Relaxed structures: Sc3RuIr2Al3

A uniaxial stress strained Sc3RuIr2Al3 along [0001]. Positive strain is tensile. Indices refer to the conventional cell of the ordered crystal (P-62m). The atoms and the rest of the lattice relaxed, so that the only stress is the imposed one.

Sc3RuIr2Al3 (P-62m), relaxed in vdW-DF3-opt1 (Quantum ESPRESSO):
{"group": "P-62m", "cell": {"a": 7.303, "c": 3.204}, "sites": [["Al", "3g", 0, 0.2726, 0.5], ["Ir", "2d", "1/3", "2/3", 0.5], ["Ru", "1a", 0, 0, 0], ["Sc", "3f", 0, 0.6093, 0]]}

Sc3RuIr2Al3 (P-62m), relaxed in LDA (Quantum ESPRESSO):
{"group": "P-62m", "cell": {"a": 7.244, "c": 3.153}, "sites": [["Al", "3g", 0, 0.2737, 0.5], ["Ir", "2d", "1/3", "2/3", 0.5], ["Ru", "1a", 0, 0, 0], ["Sc", "3f", 0, 0.6101, 0]]}

Sc3RuIr2Al3 (P-62m), -1.2% uniaxial strain along [0001], relaxed in r2SCAN (VASP):
{"group": "P-62m", "cell": {"a": 7.357, "c": 3.193}, "sites": [["Al", "3g", 0, 0.2719, 0.5], ["Ir", "2d", "1/3", "2/3", 0.5], ["Ru", "1a", 0, 0, 0], ["Sc", "3f", 0, 0.6089, 0]]}

Sc3RuIr2Al3 (P-62m), -1.2% uniaxial strain along [0001], relaxed in PBEsol (VASP):
{"group": "P-62m", "cell": {"a": 7.337, "c": 3.145}, "sites": [["Al", "3g", 0, 0.2744, 0.5], ["Ir", "2d", "1/3", "2/3", 0.5], ["Ru", "1a", 0, 0, 0], ["Sc", "3f", 0, 0.6111, 0]]}

Sc3RuIr2Al3 (P-62m), -1.2% uniaxial strain along [0001], relaxed in vdW-DF3-opt1 (Quantum ESPRESSO):
{"group": "P-62m", "cell": {"a": 7.33, "c": 3.165}, "sites": [["Al", "3g", 0, 0.2736, 0.5], ["Ir", "2d", "1/3", "2/3", 0.5], ["Ru", "1a", 0, 0, 0], ["Sc", "3f", 0, 0.6104, 0]]}

Sc3RuIr2Al3 (P-62m), -2.4% uniaxial strain along [0001], relaxed in r2SCAN (VASP):
{"group": "P-62m", "cell": {"a": 7.384, "c": 3.155}, "sites": [["Al", "3g", 0, 0.2729, 0.5], ["Ir", "2d", "1/3", "2/3", 0.5], ["Ru", "1a", 0, 0, 0], ["Sc", "3f", 0, 0.6101, 0]]}

Sc3RuIr2Al3 (P-62m), -2.4% uniaxial strain along [0001], relaxed in PBEsol (VASP):
{"group": "P-62m", "cell": {"a": 7.363, "c": 3.107}, "sites": [["Al", "3g", 0, 0.2754, 0.5], ["Ir", "2d", "1/3", "2/3", 0.5], ["Ru", "1a", 0, 0, 0], ["Sc", "3f", 0, 0.6122, 0]]}

Sc3RuIr2Al3 (P-62m), -2.4% uniaxial strain along [0001], relaxed in vdW-DF3-opt1 (Quantum ESPRESSO):
{"group": "P-62m", "cell": {"a": 7.356, "c": 3.127}, "sites": [["Al", "3g", 0, 0.2746, 0.5], ["Ir", "2d", "1/3", "2/3", 0.5], ["Ru", "1a", 0, 0, 0], ["Sc", "3f", 0, 0.6115, 0]]}

Sc3RuIr2Al3 (P-62m), -3.6% uniaxial strain along [0001], relaxed in r2SCAN (VASP):
{"group": "P-62m", "cell": {"a": 7.41, "c": 3.116}, "sites": [["Al", "3g", 0, 0.2739, 0.5], ["Ir", "2d", "1/3", "2/3", 0.5], ["Ru", "1a", 0, 0, 0], ["Sc", "3f", 0, 0.6112, 0]]}

Sc3RuIr2Al3 (P-62m), -3.6% uniaxial strain along [0001], relaxed in PBEsol (VASP):
{"group": "P-62m", "cell": {"a": 7.388, "c": 3.069}, "sites": [["Al", "3g", 0, 0.2764, 0.5], ["Ir", "2d", "1/3", "2/3", 0.5], ["Ru", "1a", 0, 0, 0], ["Sc", "3f", 0, 0.6133, 0]]}

Sc3RuIr2Al3 (P-62m), -3.6% uniaxial strain along [0001], relaxed in vdW-DF3-opt1 (Quantum ESPRESSO):
{"group": "P-62m", "cell": {"a": 7.382, "c": 3.088}, "sites": [["Al", "3g", 0, 0.2755, 0.5], ["Ir", "2d", "1/3", "2/3", 0.5], ["Ru", "1a", 0, 0, 0], ["Sc", "3f", 0, 0.6126, 0]]}

Sc3RuIr2Al3 (P-62m), -3.6% uniaxial strain along [0001], relaxed in LDA (Quantum ESPRESSO):
{"group": "P-62m", "cell": {"a": 7.32, "c": 3.039}, "sites": [["Al", "3g", 0, 0.2768, 0.5], ["Ir", "2d", "1/3", "2/3", 0.5], ["Ru", "1a", 0, 0, 0], ["Sc", "3f", 0, 0.6136, 0]]}

Sc3RuIr2Al3 (P-62m), -3.6% uniaxial strain along [0001], other dimensions held, relaxed in r2SCAN (VASP):
{"group": "P-62m", "cell": {"a": 7.33, "c": 3.116}, "sites": [["Al", "3g", 0, 0.2745, 0.5], ["Ir", "2d", "1/3", "2/3", 0.5], ["Ru", "1a", 0, 0, 0], ["Sc", "3f", 0, 0.6117, 0]]}

Sc3RuIr2Al3 (P-62m), -3.6% uniaxial strain along [0001], other dimensions held, relaxed in PBEsol (VASP):
{"group": "P-62m", "cell": {"a": 7.311, "c": 3.069}, "sites": [["Al", "3g", 0, 0.277, 0.5], ["Ir", "2d", "1/3", "2/3", 0.5], ["Ru", "1a", 0, 0, 0], ["Sc", "3f", 0, 0.6138, 0]]}

Sc3RuIr2Al3 (P-62m), -3.6% uniaxial strain along [0001], other dimensions held, relaxed in vdW-DF3-opt1 (Quantum ESPRESSO):
{"group": "P-62m", "cell": {"a": 7.303, "c": 3.088}, "sites": [["Al", "3g", 0, 0.2761, 0.5], ["Ir", "2d", "1/3", "2/3", 0.5], ["Ru", "1a", 0, 0, 0], ["Sc", "3f", 0, 0.6131, 0]]}
